Ta4Co7Ag (C2/m)

This crystal was modelled from Ta4Co7Cu (C2/m; itself made from TaCo2 by substitution) by replacing Cu by Ag.

VASP relaxed the cell in PBEsol, with PBE PAW potentials (Co, Ag, Ta_pv), a 500 eV cutoff, Gaussian smearing of 0.1 eV. That geometry also served for r2SCAN (VASP). A copy was also relaxed with the machine-learned potential PET-OMat-S.

Computing times, on virtual CPUs of a shared server
Method | k-points | One run
PBEsol (VASP) | 7×7×4 | 2.4 min on 6 CPUs
r2SCAN (VASP) | 7×7×4 | 3.5 min on 12 CPUs
PET-OMat-S | n/a | under 1 s on 1 CPU
One run is the wall time to compute the 12-atom cell from scratch, at fixed geometry with those k-points, plus any analysis of its bands, orbitals and charges, which differs between methods.

A machine-learned potential finds that this structure, once disturbed, distorts and gains at least 8 meV per atom. The density of states is a broadened average over interpolated bands, and can be 20% or more from the value at the Fermi level itself. The properties listed below are for a state with no moment on Co.

The crystal is monoclinic (C2/m). Its primitive cell in extended XYZ format, in Å:
12
Lattice="-2.3864 -1.3864 3.9208 2.3864 -1.3864 3.9208 0 8.2143 -0.0279" pbc="T T T"
Co 1.193 -0.693 1.96
Co -1.193 -0.693 1.96
Co 0 5.473 1.829
Co -1.193 3.414 1.946
Co 1.193 3.414 1.946
Co 0 -0.032 5.985
Co 0 4.107 -0.014
Ag 0 -1.386 3.921
Ta 0 3.95 7.358
Ta 0 4.016 4.471
Ta 0 1.426 3.342
Ta 0 1.491 0.456

At 0 K, PET-OMat-S finds it unstable, with imaginary vibration at the zone centre (down to 69i cm⁻¹).

Method | Formation energy (eV/atom) | Volume per atom (Å³) | Bulk modulus (GPa) | Density of states within 0.4 eV of E_F (states/eV per atom)
PBEsol | −0.074 | 12.79 | n/a | 1.33
PET-OMat-S | −0.052 | 13.29 | 203 | n/a
r2SCAN | n/a | n/a | n/a | 1.20

It has no band gap in PBEsol, and the states at the Fermi level are mainly Co d and Ta d.